Relaxed structures: WIr3

In WIr3, one W atom in 6 was replaced by Y, Rh or Lu. All runs used one cell of 24 atoms, in which the atoms and the lattice relaxed.

Y substituting for W in WIr3 (P63/mmc), 1 in 6, relaxed in r2SCAN:
{"group": "R32", "cell": {"a": 9.592, "c": 13.309}, "sites": [["Ir", "9d", 0, 0.5008, 0], ["Ir", "9e", 0, 0.8338, 0.5], ["Ir", "18f", 0.0006, 0.8281, 0.1704], ["Ir", "18f", 0.0074, 0.5032, 0.3322], ["W", "6c", 0, 0, 0.3315], ["W", "9e", 0, 0.3359, 0.5], ["Y", "3a", 0, 0, 0]]}

Y substituting for W in WIr3 (P63/mmc), 1 in 6, relaxed in PBEsol:
{"group": "R32", "cell": {"a": 9.553, "c": 13.258}, "sites": [["Ir", "9d", 0, 0.5007, 0], ["Ir", "9e", 0, 0.8337, 0.5], ["Ir", "18f", 0.0006, 0.8285, 0.1702], ["Ir", "18f", 0.0068, 0.5031, 0.3322], ["W", "6c", 0, 0, 0.3317], ["W", "9e", 0, 0.3357, 0.5], ["Y", "3a", 0, 0, 0]]}

Y substituting for W in WIr3 (P63/mmc), 1 in 6, relaxed in HSE06:
{"group": "R32", "cell": {"a": 9.549, "c": 13.243}, "sites": [["Ir", "9d", 0, 0.501, 0], ["Ir", "9e", 0, 0.8335, 0.5], ["Ir", "18f", 0.0006, 0.828, 0.1703], ["Ir", "18f", 0.0074, 0.5032, 0.3323], ["W", "6c", 0, 0, 0.3315], ["W", "9e", 0, 0.336, 0.5], ["Y", "3a", 0, 0, 0]]}

Rh substituting for W in WIr3 (P63/mmc), 1 in 6, relaxed in r2SCAN:
{"group": "R32", "cell": {"a": 9.536, "c": 13.17}, "sites": [["Ir", "9d", 0, 0.5016, 0], ["Ir", "9e", 0, 0.8322, 0.5], ["Ir", "18f", 0.0015, 0.8348, 0.1678], ["Ir", "18f", 0.0026, 0.502, 0.3338], ["Rh", "3a", 0, 0, 0], ["W", "6c", 0, 0, 0.3329], ["W", "9e", 0, 0.3328, 0.5]]}

Rh substituting for W in WIr3 (P63/mmc), 1 in 6, relaxed in PBEsol:
{"group": "R32", "cell": {"a": 9.501, "c": 13.127}, "sites": [["Ir", "9d", 0, 0.5014, 0], ["Ir", "9e", 0, 0.8321, 0.5], ["Ir", "18f", 0.0012, 0.8345, 0.1677], ["Ir", "18f", 0.0021, 0.5018, 0.3338], ["Rh", "3a", 0, 0, 0], ["W", "6c", 0, 0, 0.3331], ["W", "9e", 0, 0.3329, 0.5]]}

Rh substituting for W in WIr3 (P63/mmc), 1 in 6, relaxed in HSE06:
{"group": "R32", "cell": {"a": 9.498, "c": 13.095}, "sites": [["Ir", "9d", 0, 0.5018, 0], ["Ir", "9e", 0, 0.8318, 0.5], ["Ir", "18f", 0.002, 0.8355, 0.1677], ["Ir", "18f", 0.0034, 0.5025, 0.3343], ["Rh", "3a", 0, 0, 0], ["W", "6c", 0, 0, 0.3327], ["W", "9e", 0, 0.3322, 0.5]]}

Lu substituting for W in WIr3 (P63/mmc), 1 in 6, relaxed in r2SCAN:
{"group": "R32", "cell": {"a": 9.577, "c": 13.281}, "sites": [["Ir", "9d", 0, 0.5007, 0], ["Ir", "9e", 0, 0.8335, 0.5], ["Ir", "18f", 0.0004, 0.8289, 0.1698], ["Ir", "18f", 0.0059, 0.5026, 0.3324], ["Lu", "3a", 0, 0, 0], ["W", "6c", 0, 0, 0.3314], ["W", "9e", 0, 0.3355, 0.5]]}

Lu substituting for W in WIr3 (P63/mmc), 1 in 6, relaxed in PBEsol:
{"group": "R32", "cell": {"a": 9.539, "c": 13.234}, "sites": [["Ir", "9d", 0, 0.5007, 0], ["Ir", "9e", 0, 0.8335, 0.5], ["Ir", "18f", 0.0004, 0.8291, 0.1697], ["Ir", "18f", 0.0055, 0.5026, 0.3324], ["Lu", "3a", 0, 0, 0], ["W", "6c", 0, 0, 0.3315], ["W", "9e", 0, 0.3353, 0.5]]}

Lu substituting for W in WIr3 (P63/mmc), 1 in 6, relaxed in HSE06:
{"group": "R32", "cell": {"a": 9.538, "c": 13.221}, "sites": [["Ir", "9d", 0, 0.5009, 0], ["Ir", "9e", 0, 0.8333, 0.5], ["Ir", "18f", 0.0004, 0.8286, 0.1699], ["Ir", "18f", 0.0063, 0.5027, 0.3324], ["Lu", "3a", 0, 0, 0], ["W", "6c", 0, 0, 0.3314], ["W", "9e", 0, 0.3356, 0.5]]}

Lu substituting for W in WIr3 (P63/mmc), 1 in 6, relaxed in HISS:
{"group": "R32", "cell": {"a": 9.499, "c": 13.173}, "sites": [["Ir", "9d", 0, 0.5009, 0], ["Ir", "9e", 0, 0.8332, 0.5], ["Ir", "18f", 0.0005, 0.8284, 0.1699], ["Ir", "18f", 0.0063, 0.5027, 0.3325], ["Lu", "3a", 0, 0, 0], ["W", "6c", 0, 0, 0.3314], ["W", "9e", 0, 0.3358, 0.5]]}
